Relaxed structures: Ti2V2GaS8

Films of Ti2V2GaS8 with (110) faces were cut to different thicknesses. Each has the bulk's composition, and bare surfaces. Indices refer to the conventional cell of the ordered crystal (Imm2). On the cubic axes of the simpler crystal in which Ti and V aren't told apart, (110) is of the type {100}. The in-plane lattice was held at the bulk's, and all atoms relaxed.

Ti2V2GaS8 (Imm2), spin-polarized, relaxed in r2SCAN:
{"group": "Imm2", "cell": {"a": 6.979, "b": 7.025, "c": 9.968}, "sites": [["Ga", "2a", 0, 0, 0.0032], ["S", "4c", 0.2401, 0.5, 0.3612], ["S", "4c", 0.2439, 0, 0.3702], ["S", "4d", 0, 0.2557, 0.6204], ["S", "4d", 0, 0.2736, 0.1295], ["Ti", "4d", 0, 0.2282, 0.3891], ["V", "4c", 0.219, 0, 0.6097]]}

The (110) surface of Ti2V2GaS8 (Imm2), 4.8 Å film, spin-polarized, relaxed in r2SCAN:
13
Lattice="7.0256 -0.01 0 -0.0353 7.0255 0 0 0 15.7131" pbc="T T F"
S 7.003 1.473 6.454
S 3.482 1.581 6.511
S 3.43 5.319 6.482
S 6.975 5.318 6.499
V 5.183 6.938 6.977
Ti 1.747 7.004 6.991
Ga 3.385 3.458 7.857
V 6.936 1.638 8.736
Ti 6.859 5.073 8.722
S 1.524 3.406 9.231
S 5.262 3.368 9.202
S 1.502 6.887 9.214
S 5.347 6.872 9.259

The (110) surface of Ti2V2GaS8 (Imm2), 4.8 Å film, spin-polarized, relaxed in PBEsol:
13
Lattice="6.846 -0.0003 0 -0.025 6.846 0 0 0 15.7131" pbc="T T F"
S 3.459 1.479 6.512
S 6.818 1.629 6.468
S 6.776 5.129 6.477
S 3.43 5.27 6.547
V 5.299 0.013 7.016
Ti 1.593 6.81 6.952
Ga 3.31 3.368 7.857
V 6.671 1.39 8.698
Ti 6.707 5.072 8.761
S 1.408 3.241 9.166
S 5.199 3.225 9.201
S 1.535 6.74 9.236
S 5.036 6.711 9.245

The (110) surface of Ti2V2GaS8 (Imm2), 9.7 Å film, spin-polarized, relaxed in r2SCAN:
26
Lattice="7.0256 -0.01 0 -0.0353 7.0255 0 0 0 20.544" pbc="T T F"
S 3.452 1.492 6.401
S 3.42 5.313 6.371
S 6.966 1.49 6.519
S 6.963 5.254 6.597
Ti 1.615 6.946 6.914
V 5.206 6.902 6.921
Ga 3.348 3.409 7.673
V 6.903 1.45 8.908
Ti 6.831 5.251 8.933
S 5.242 3.324 9.05
S 1.511 3.353 9.116
S 5.136 6.85 9.173
S 1.601 6.856 9.151
S 3.431 1.632 11.393
S 6.934 1.734 11.428
S 3.415 5.122 11.371
S 6.941 5.029 11.494
V 1.795 3.385 11.636
Ti 5.019 3.433 11.611
Ga 6.849 6.923 12.871
Ti 3.34 1.617 13.63
V 3.363 5.052 13.623
S 5.017 3.301 13.947
S 1.755 3.321 14.025
S 1.741 6.836 14.143
S 4.945 6.843 14.173

The (110) surface of Ti2V2GaS8 (Imm2), 9.7 Å film, spin-polarized, relaxed in PBEsol:
26
Lattice="6.846 -0.0003 0 -0.025 6.846 0 0 0 20.544" pbc="T T F"
S 3.418 1.419 6.422
S 3.403 5.261 6.465
S 6.754 1.599 6.615
S 6.756 5.089 6.635
Ti 1.514 6.79 6.987
V 5.225 6.776 7.063
Ga 3.289 3.328 7.682
V 6.733 1.348 8.932
Ti 6.684 5.164 9.011
S 1.475 3.243 9.146
S 5.146 3.229 9.066
S 1.63 6.705 9.232
S 4.953 6.735 9.25
S 3.323 1.534 11.312
S 3.281 5.056 11.294
S 6.785 1.701 11.398
Ti 4.857 3.331 11.533
S 6.787 4.876 11.478
V 1.828 3.296 11.612
Ga 6.681 6.732 12.862
V 3.24 4.784 13.481
Ti 3.238 1.649 13.557
S 1.577 3.274 13.929
S 4.933 3.26 13.909
S 1.745 6.611 14.122
S 4.749 6.612 14.079

The (110) surface of Ti2V2GaS8 (Imm2), 14.5 Å film, spin-polarized, relaxed in r2SCAN:
39
Lattice="7.0256 -0.01 0 -0.0353 7.0255 0 0 0 25.3749" pbc="T T F"
S 3.423 1.458 6.336
S 3.392 5.282 6.31
S 6.939 1.457 6.457
S 6.935 5.223 6.532
Ti 1.587 6.914 6.855
V 5.177 6.869 6.864
Ga 3.32 3.375 7.608
V 6.875 1.425 8.844
Ti 6.8 5.214 8.869
S 5.204 3.294 8.99
S 1.497 3.321 9.066
S 1.573 6.824 9.093
S 5.109 6.818 9.118
S 6.908 1.726 11.347
S 6.906 4.969 11.405
S 3.382 5.101 11.428
S 3.4 1.589 11.484
V 1.803 3.361 11.598
Ti 4.916 3.375 11.554
Ga 6.802 6.884 12.687
Ti 3.313 1.767 13.821
V 3.316 4.879 13.777
S 1.582 3.295 13.947
S 5.094 3.289 13.891
S 1.691 6.796 13.97
S 4.935 6.806 14.027
S 6.897 1.552 16.257
S 6.878 5.087 16.282
S 3.355 5.185 16.309
S 3.395 1.479 16.385
V 5.235 6.84 16.531
Ti 1.445 6.901 16.506
Ga 3.308 3.362 17.767
V 6.846 1.483 18.511
Ti 6.788 5.073 18.52
S 1.437 6.766 18.843
S 5.203 6.777 18.918
S 5.225 3.266 19.039
S 1.401 3.283 19.065

The (110) surface of Ti2V2GaS8 (Imm2), 14.5 Å film, spin-polarized, relaxed in PBEsol:
39
Lattice="6.846 -0.0003 0 -0.025 6.846 0 0 0 25.3749" pbc="T T F"
S 3.407 1.397 6.413
S 3.382 5.242 6.459
S 6.756 1.589 6.57
S 6.724 5.07 6.593
Ti 1.497 6.762 6.959
V 5.228 6.78 7.037
Ga 3.274 3.311 7.671
V 6.688 1.309 8.863
Ti 6.672 5.126 8.967
S 1.46 3.205 9.138
S 5.111 3.196 9.075
S 1.595 6.692 9.215
S 4.94 6.691 9.234
S 6.746 1.699 11.323
S 6.743 4.833 11.431
S 3.286 1.498 11.464
S 3.256 5.032 11.468
V 1.791 3.272 11.617
Ti 4.792 3.288 11.578
Ga 6.628 6.726 12.687
Ti 3.238 1.729 13.797
V 3.244 4.73 13.758
S 5.023 3.241 13.911
S 1.489 3.259 13.907
S 1.676 6.618 13.944
S 4.809 6.627 14.052
S 6.682 1.568 16.141
S 6.669 4.913 16.16
S 3.31 5.061 16.236
S 3.332 1.411 16.3
Ti 1.383 6.688 16.408
V 5.2 6.686 16.512
Ga 3.21 3.247 17.703
V 6.594 1.28 18.338
Ti 6.599 5.011 18.415
S 1.439 6.636 18.782
S 4.92 6.617 18.804
S 1.28 3.132 18.916
S 5.124 3.121 18.962
